Crystal record: Rb2TlI3 (Immm)

Rb2TlI3 was built from K2TlI3 (Immm) by replacing K by Rb.

How was it computed?
HSE06: hybrid DFT (our DFT code), gave the structure
G0W0@HSE06: many-body GW (VASP), at the HSE06 geometry
r2SCAN: meta-GGA DFT (our DFT code), relaxed for itself

Computing times, on virtual CPUs of a shared AMD EPYC server
Method | k-points | One run
HSE06 (our DFT code) | 6×6×6 | 54 s on 8 CPUs
HSE06 (VASP) | 3×3×3 | not given
r2SCAN (our DFT code) | 6×6×6 | 88 s on 1 CPU
LAK (VASP) | 6×6×6 | not given
TASK (GPAW) | 6×6×6 | not given
HISS+SOC (our DFT code) | 3×3×3 | 2.5 min on 4 CPUs
G0W0@HSE06 (VASP) | 2×2×2 | not given
evGW0@r2SCAN (VASP) | 2×2×2 | not given
One run is the wall time to compute the 6-atom cell from scratch, at fixed geometry with those k-points, plus any analysis of its bands, orbitals and charges, which differs between methods. Semilocal runs correct the energies, forces and stresses of HSE06 (VASP) and HISS+SOC (our DFT code) for a coarse k-mesh, and a single run's time leaves them out.

The G0W0@HSE06 gap is rough, as its basis and k-mesh aren't fully converged. Spin-orbit coupling is left out of the properties listed below, though the crystal holds I and Tl. The formation energy's elemental references include the I2 molecule.

What does the calculation predict?
Property | HSE06 | G0W0@HSE06 | r2SCAN
Band gap (eV) | 4.19 | 5.51 | 3.80
Formation energy (eV/atom) | −1.408 | n/a | −1.521
Volume per atom (Å³) | 49.27 | n/a | 48.27

In HSE06 the gap is nearly direct. The self-consistent evGW0@r2SCAN in the program VASP gives a band gap of 5.67 eV. LDA in our DFT code disagrees on the volume per atom, giving 42.56 Å³. Local-orbital LDA in the program CP2K disagrees on the volume per atom, giving 43.20 Å³.

What is known of its stability?
At 0 K, HSE06 finds no imaginary vibration at the zone centre, though PBEsol in the program VASP finds a vibration that is very soft or unstable.

Where are the atoms?
data_Rb2TlI3
_symmetry_space_group_name_H-M 'Immm'
_symmetry_Int_Tables_number 71
_cell_length_a 5.185
_cell_length_b 7.327
_cell_length_c 15.565
_cell_angle_alpha 90
_cell_angle_beta 90
_cell_angle_gamma 90
loop_
_atom_site_label
_atom_site_fract_x
_atom_site_fract_y
_atom_site_fract_z
Rb1 0 0 0.3327
I1 0 0.5 0
I2 0.5 0 0.1601
Tl1 0 0 0

Rb has 6 I at 3.66 to 3.73 Å; Tl has 6 I at 3.60 to 3.66 Å.